Relaxed structures: IrNi

Films of IrNi with (100) faces were cut to different thicknesses. Each has the bulk's composition, and bare surfaces. The in-plane lattice was held at the bulk's, and all atoms relaxed.

The (100) surface of IrNi (I41/amd), 3.6 Å film, relaxed in r2SCAN (VASP):
8
Lattice="3.6383 0 0 0 7.5097 0 0 0 14.8126" pbc="T T F"
Ni 0 2.073 6.397
Ni 1.819 7.314 6.397
Ir 1.819 3.854 6.767
Ir 0 5.534 6.767
Ir 0 0.099 8.045
Ir 1.819 1.779 8.045
Ni 0 3.559 8.416
Ni 1.819 5.828 8.416

The (100) surface of IrNi (I41/amd), 3.6 Å film, relaxed in PBEsol (VASP):
8
Lattice="3.6252 0 0 0 7.4613 0 0 0 14.8126" pbc="T T F"
Ni 0 2.015 6.434
Ni 1.813 7.312 6.434
Ir 1.813 3.815 6.725
Ir 0 5.511 6.725
Ir 0 0.085 8.088
Ir 1.813 1.781 8.088
Ni 0 3.581 8.378
Ni 1.813 5.746 8.378

The (100) surface of IrNi (I41/amd), 5.4 Å film, relaxed in r2SCAN (VASP):
12
Lattice="3.6383 0 0 0 7.5097 0 0 0 16.6252" pbc="T T F"
Ni 0 1.927 6.56
Ir 1.819 3.783 6.569
Ir 0 5.604 6.569
Ni 1.819 7.46 6.56
Ir 0 0.002 8.313
Ir 1.819 1.875 8.313
Ni 0 3.747 8.313
Ni 1.819 5.64 8.313
Ni 0 1.927 10.065
Ir 1.819 3.783 10.056
Ir 0 5.604 10.056
Ni 1.819 7.46 10.065

The (100) surface of IrNi (I41/amd), 5.4 Å film, relaxed in PBEsol (VASP):
12
Lattice="3.6252 0 0 0 7.4613 0 0 0 16.6252" pbc="T T F"
Ni 0 1.912 6.565
Ir 1.813 3.759 6.571
Ir 0 5.567 6.571
Ni 1.813 7.415 6.565
Ir 0 0.003 8.313
Ir 1.813 1.862 8.313
Ni 0 3.724 8.313
Ni 1.813 5.603 8.313
Ni 0 1.912 10.061
Ir 1.813 3.759 10.055
Ir 0 5.567 10.055
Ni 1.813 7.415 10.061

The (100) surface of IrNi (I41/amd), 7.3 Å film, relaxed in r2SCAN (VASP):
16
Lattice="3.6383 0 0 0 7.5097 0 0 0 18.4378" pbc="T T F"
Ni 0 1.964 6.52
Ni 1.819 7.423 6.52
Ir 1.819 3.8 6.601
Ir 0 5.587 6.601
Ir 0 0.008 8.233
Ir 1.819 1.87 8.233
Ni 0 3.75 8.365
Ni 1.819 5.638 8.365
Ni 0 1.883 10.072
Ni 1.819 7.504 10.072
Ir 1.819 3.763 10.204
Ir 0 5.625 10.204
Ir 0 0.045 11.837
Ir 1.819 1.832 11.837
Ni 0 3.668 11.918
Ni 1.819 5.719 11.918

The (100) surface of IrNi (I41/amd), 7.3 Å film, relaxed in PBEsol (VASP):
16
Lattice="3.6252 0 0 0 7.4613 0 0 0 18.4378" pbc="T T F"
Ni 0 1.945 6.532
Ni 1.813 7.382 6.532
Ir 1.813 3.774 6.601
Ir 0 5.553 6.601
Ir 0 0.008 8.246
Ir 1.813 1.857 8.246
Ni 0 3.724 8.359
Ni 1.813 5.603 8.359
Ni 0 1.872 10.079
Ni 1.813 7.455 10.079
Ir 1.813 3.739 10.192
Ir 0 5.588 10.192
Ir 0 0.043 11.836
Ir 1.813 1.822 11.836
Ni 0 3.651 11.906
Ni 1.813 5.676 11.906
